Crystal record: NiSb2O6 (P-31m)

NiSb2O6 was derived from NiAs2O6 (P-31m) by replacing As by Sb.

Structure relaxed by PBEsol in the program VASP. Also run on that structure: the hybrid HSE03 (VASP). Relaxed separately: the machine-learned potential SevenNet-0.

Computing times, on virtual CPUs of a shared server
Method | k-points | One run
PBEsol (VASP) | 6×6×6 | 2.8 min on 1 CPU
r2SCAN+rVV10 (VASP) | 6×6×6 | 6.2 min on 16 CPUs
HSE03 (VASP) | 3×3×3 | 8.5 min on 4 CPUs
SevenNet-0 | n/a | under 1 s on 1 CPU
One run is the wall time to compute the 9-atom cell from scratch, at fixed geometry with those k-points, plus any analysis of its bands, orbitals and charges, which differs between methods.

Bulk NiSb2O6 was computed with parallel spins. At its relaxed geometry under PBEsol, the lower of two antiparallel starts ends within 15 meV per magnetic atom, so the true order is left open.

Property | Method and value
Band gap (eV) | PBEsol gives 0.72, HSE03 gives 2.85
Formation energy (eV/atom) | PBEsol gives −1.257
Spin moment per atom (μB) | PBEsol gives 0.22, HSE03 gives 0.22
Volume per atom (Å³) | PBEsol gives 11.32, SevenNet-0 gives 11.85

In PBEsol the valence edge is mainly Ni d and O p; the conduction edge is mainly Sb s and O s. In Quantum ESPRESSO, PBEsol gives a band gap of 0.60 eV.

The measured lattice constant a is 5.076 Å (Nikulin et al., 2017), while PBEsol gives 5.184 Å. The measured lattice constant c is 4.5329 Å (Nikulin et al., 2017), while PBEsol gives 4.376 Å. The measured volume per atom is 11.24 Å³ (Nikulin et al., 2017), while PBEsol gives 11.32 Å³.

At 0 K, PBEsol finds no imaginary vibration at the zone centre.

data_NiSb2O6
_symmetry_space_group_name_H-M 'P-31m'
_symmetry_Int_Tables_number 162
_cell_length_a 5.184
_cell_length_b 5.184
_cell_length_c 4.376
_cell_angle_alpha 90
_cell_angle_beta 90
_cell_angle_gamma 120
loop_
_atom_site_label
_atom_site_fract_x
_atom_site_fract_y
_atom_site_fract_z
O1 0 0.3456 0.2553
Ni1 0 0 0
Sb1 0.3333 0.6667 0.5